Computed properties of VNb5N6 (R32)

VNb5N6 was derived from TaNb5N6 (R32; itself made from NbN by substitution) by replacing Ta by V.

How was it computed?
We optimised the atoms and lattice with plane-wave r2SCAN in our DFT code, keeping the symmetry. We then ran the hybrid HSE06 (our DFT code) on the result. For comparison we relaxed it with PBEsol (our DFT code) and the machine-learned potential SevenNet-l3i5.

Computing times, on virtual CPUs of a shared AMD EPYC server
Method | k-points | One run
r2SCAN (our DFT code) | 8×8×8 | 94 s on 1 CPU
PBEsol (our DFT code) | 8×8×8 | 64 s on 1 CPU
OFR2 (VASP) | 8×8×8 | not given
SCAN (VASP) | 8×8×8 | not given
HSE06 (our DFT code) | 8×8×8 | 86 s on 8 CPUs
SevenNet-l3i5 | n/a | under 1 s on 1 CPU
One run is the wall time to compute the 12-atom cell from scratch, at fixed geometry with those k-points, plus any analysis of its bands, orbitals and charges, which differs between methods.

HSE06 tends to make a metal's bands too wide and its moments too large, so a GGA is often nearer to measurement. The density of states is a broadened average over interpolated bands, and can be 20% or more from the value at the Fermi level itself.

Where are the atoms?
The crystal is trigonal (R32). Its primitive cell in POSCAR format:
VNb5N6
1.0
-5.0623 0 0
2.5312 -4.3841 0
2.5312 1.4614 5.6801
N Nb V
6 5 1
Direct
0.1669 0.748 0.2546
0.8358 0.0877 0.2546
0.1642 0.252 0.7454
0.5066 0.4189 0.2546
0.8331 0.5811 0.7454
0.4934 0.9123 0.7454
0.3335 0.1668 0.5003
0.3311 0.6655 0.9966
0.6665 0.8332 0.4997
0 0 0
0.6689 0.3345 0.0034
0 0.5 0.5

What does the calculation predict?
Property | r2SCAN | HSE06 | PBEsol | SevenNet-l3i5
Formation energy (eV/atom) | −1.307 | n/a | −1.307 | −1.013
Volume per atom (Å³) | 10.51 | n/a | 10.31 | 10.87
Bulk modulus (GPa) | n/a | n/a | 337 | 280
Density of states within 0.4 eV of E_F (states/eV per atom) | 0.14 | 0.05 | 0.18 | n/a
Shear modulus (GPa) | n/a | n/a | 226 | 144
Debye temperature from elasticity (K) | n/a | n/a | 802 | 651
Highest phonon at Γ (cm⁻¹) | n/a | n/a | 642 | 715

It has no band gap in r2SCAN, and the states at the Fermi level are mainly Nb d. It has none in HSE06 either.

What is known of its stability?
At 0 K, r2SCAN finds no imaginary vibration in a supercell of 96 atoms.